NbMnNi2 (I4/mmm)

NbMnNi2 was built from TaMnPt2 (I4/mmm) by replacing Pt by Ni, then replacing Ta by Nb.

The geometry is from r2SCAN (VASP, 500 eV cutoff) under symmetry constraints. Values from PBEsol (VASP) and the machine-learned potential PET-OMat-S follow a separate relaxation.

Computing times, on virtual CPUs of a shared AMD EPYC server
Method | k-points | One run
r2SCAN (VASP) | 15×15×15 | not given
PBEsol (VASP) | 15×15×15 | not given
RPA@PBEsol (VASP) | n/a | not given
PET-OMat-S | n/a | under 1 s on 1 CPU
PBEsol+DMFT (w2dynamics) | 10×10×10 | 17 min on 8 CPUs
One run is the wall time to compute the 4-atom cell from scratch, at fixed geometry with those k-points, plus any analysis of its bands, orbitals and charges, which differs between methods. The RPA's time for a cell covers about twenty starts of its program, on the primitive cell and several k-meshes, which count as one run. DMFT's k-points and times are for primitive cells, which can have fewer atoms, and one run covers its bands and all the iterations of its loop.

r2SCAN tends to overstate a metal's moments. The formation energy's elemental references include antiferromagnetic fcc Mn. Optical values are for the mean permittivity over polarisations, from direct transitions, broadened by 0.1 eV or more, and lack excitons, local fields and phonons. They have a k-mesh of their own (28×28×28), which can leave them a few per cent off. Free electrons have Gaussian fillings of 0.2 eV here, and an assumed damping of 0.1 eV. In tests on known metals, the reflectance of orange or red light was typically 5 points off, but up to 30 in coloured ones such as copper and gold. In tests on known crystals, the index and extinction at 193 nm were typically 0.1 off, and at times 0.6. Bulk NbMnNi2 (NbMnNi2) was computed with parallel spins. At its relaxed geometry under PBEsol, the lower of two antiparallel starts ends about 25 meV per magnetic atom higher, and no other order was tried. That test may not hold for r2SCAN, which finds much larger moments.

Formation energy (eV/atom): r2SCAN gives −0.169, PBEsol gives −0.181, PET-OMat-S gives −0.151
Spin moment per atom (μB): r2SCAN gives 0.70, PBEsol gives 0.55
Volume per atom (Å³): r2SCAN gives 12.76, PBEsol gives 12.19, PET-OMat-S gives 12.86
Reflectance at 589 nm (%): r2SCAN gives 56.1, PBEsol gives 61.7
Refractive index at 589 nm: r2SCAN gives 4.39, PBEsol gives 4.28
Extinction coefficient at 193 nm: r2SCAN gives 2.29, PBEsol gives 2.44

It has no band gap in r2SCAN, and the states at the Fermi level are mainly Ni d, Mn d and Nb d. Dynamical mean-field theory (PBEsol+DMFT in w2dynamics; U = 6 eV and J = 0.76 eV on Mn d; U = 3 eV and J = 0.48 eV on Nb d; U = 8.5 eV and J = 0.93 eV on Ni d) describes the paramagnet at 600 K. Such results depend on U and J. The paramagnet is a bad metal, in which d electrons of Mn scatter too strongly to form quasiparticles, so it has no mass enhancement. It has unscreened d moments of up to 2.2 μB.

At 0 K, PET-OMat-S finds no imaginary vibration in a supercell of 32 atoms. The RPA's numerical error is about 5 meV per atom in a crystal with a clear gap and 15 in one without (40 in a magnetic metal), or at times three times that, so it doesn't resolve smaller differences. Its formation energies count from magnetic elements whose own energies can be 0.1 to 0.2 eV per atom off. In RPA@PBEsol (VASP), at the r2SCAN geometry and so with some strain energy, this crystal's formation energy from the elements is −0.153 eV/atom.

The crystal is tetragonal (I4/mmm). Its primitive cell in POSCAR format:
NbMnNi2
1.0
-1.8453 1.8453 3.7487
1.8453 -1.8453 3.7487
1.8453 1.8453 -3.7487
Mn Nb Ni
1 1 2
Direct
0.5 0.5 0
0 0 0
0.75 0.25 0.5
0.25 0.75 0.5